Relaxed structures: Hf3ZrO8

In Hf3ZrO8, every Hf atom was replaced by Ti, Ge or Nb. Each began in the structure of Hf3ZrO8, and the atoms and the lattice relaxed within its symmetry.

Ge3ZrO8 (I-42m), unstable to distortion according to a learned potential, relaxed in PBEsol (VASP):
{"group": "I-42m", "cell": {"a": 4.704, "c": 10.886}, "sites": [["Ge", "2b", 0, 0, 0.5], ["Ge", "4d", 0, 0.5, 0.25], ["O", "8i", 0.2109, 0.2109, 0.1757], ["O", "8i", 0.2254, 0.2254, 0.4165], ["Zr", "2a", 0, 0, 0]]}

Ti3ZrO8 (I-42m), held on the lattice of Hf3ZrO8, relaxed in PBEsol (VASP):
{"group": "I-42m", "cell": {"a": 5.036, "c": 10.284}, "sites": [["O", "8i", 0.2165, 0.2165, 0.171], ["O", "8i", 0.2296, 0.2296, 0.4138], ["Ti", "2b", 0, 0, 0.5], ["Ti", "4d", 0, 0.5, 0.25], ["Zr", "2a", 0, 0, 0]]}
